Crystal record: TiMnFe2Ir2Al2 (Fmm2)

TiMnFe2Ir2Al2 was derived from TiMnFe2Ir2Al2 (P-4m2) by rearranging the Al and Ti atoms into a pattern of space group Fmm2.

VASP relaxed the cell in PBEsol, with PBE PAW potentials (Al, Ti_sv, Mn_pv, Fe, Ir), a 500 eV cutoff, Gaussian smearing of 0.1 eV. A copy was also relaxed with the machine-learned potential PET-OMat-S.

Computing times, on virtual CPUs of a shared Intel Xeon server
Method | k-points | One run
PBEsol (VASP) | 6×6×6 | not given
r2SCAN (VASP) | 6×6×6 | not given
PET-OMat-S | n/a | under 1 s on 1 CPU
PBEsol+DMFT (w2dynamics) | 6×6×6 | 19 min on 16 CPUs
One run is the wall time to compute the 16-atom cell from scratch, at fixed geometry with those k-points, plus any analysis of its bands, orbitals and charges, which differs between methods. DMFT's k-points and times are for primitive cells, which can have fewer atoms, and one run covers its bands and all the iterations of its loop.

The formation energy's elemental references include antiferromagnetic fcc Mn. Bulk TiMnFe2Ir2Al2 (Fmm2 order) was computed with parallel spins. At its relaxed geometry under PBEsol, one antiparallel start ends about 35 meV per magnetic atom higher, and no other order was tried.

The crystal is orthorhombic (Fmm2). Its primitive cell in POSCAR format:
TiMnFe2Ir2Al2
1.0
-4.1463 4.1458 0
-4.1463 -4.1458 0
4.1463 0 5.8902
Al Ti Mn Fe Ir
4 2 2 4 4
Direct
0 0.5 0.0001
0.5 0 0.0001
0.2507 0.2507 0.5015
0.9989 0.9989 0.9978
0.7511 0.7511 0.5022
0.4998 0.4998 0.9997
0.25 0.75 0.5001
0.75 0.25 0.5001
0.3806 0.8757 0.2563
0.8757 0.3806 0.2563
0.1201 0.1201 0.743
0.6228 0.6228 0.743
0.6246 0.1258 0.7505
0.1258 0.6246 0.7505
0.8776 0.8776 0.2496
0.372 0.372 0.2496

At 0 K, PET-OMat-S finds no imaginary vibration in a supercell of 64 atoms. In PBEsol another ordering, of space group P-4m2, lies 35 meV/atom lower.

Property | PBEsol | PET-OMat-S
Formation energy (eV/atom) | −0.567 | −0.575
Spin moment per atom (μB) | 0.38 | n/a
Volume per atom (Å³) | 12.66 | 12.99
Bulk modulus (GPa) | n/a | 198

It has no band gap in PBEsol, and the states at the Fermi level are mainly Fe d and Mn d. r2SCAN in the program VASP disagrees on the spin moment per atom, giving 0.65 μB. Dynamical mean-field theory (PBEsol+DMFT in w2dynamics; U = 6.6 eV and J = 0.82 eV on Fe d; U = 6 eV and J = 0.76 eV on Mn d; U = 3.7 eV and J = 0.57 eV on Ti d) describes the paramagnet at 600 K. Such results depend on U and J. The paramagnet is a bad metal, in which d electrons of Mn scatter too strongly to form quasiparticles, so it has no mass enhancement. It has unscreened d moments of up to 3.1 μB.